Relaxed structures: V3Se4

In V3Se4, the spins of the V atoms were started parallel, alternating in sign from one plane of V to the next, or absent. The atoms, the lattice and the sizes of the moments relaxed in each state.

V3Se4 (C2/m), spins ferromagnetic, relaxed in PBEsol (VASP):
{"group": "C2/m", "cell": {"a": 13.064, "b": 3.337, "c": 6.089, "beta": 115.63}, "sites": [["Se", "4i", 0.105, 0, 0.4501], ["Se", "4i", 0.1415, 0.5, 0.9768], ["V", "2a", 0, 0, 0], ["V", "4i", 0.2442, 0.5, 0.678]]}

V3Se4 (C2/m), spins alternating (010) planes, relaxed in PBEsol (VASP):
{"group": "C2/m", "cell": {"a": 13.06, "b": 3.332, "c": 6.094, "beta": 115.68}, "sites": [["Se", "4i", 0.1049, 0, 0.4494], ["Se", "4i", 0.141, 0.5, 0.9759], ["V", "2a", 0, 0, 0], ["V", "4i", 0.2443, 0.5, 0.6785]]}

V3Se4 (C2/m), no spin, relaxed in PBEsol (VASP):
{"group": "C2/m", "cell": {"a": 13.067, "b": 3.252, "c": 6.069, "beta": 115.02}, "sites": [["Se", "4i", 0.1032, 0, 0.4434], ["Se", "4i", 0.1398, 0.5, 0.9721], ["V", "2a", 0, 0, 0], ["V", "4i", 0.2436, 0.5, 0.678]]}
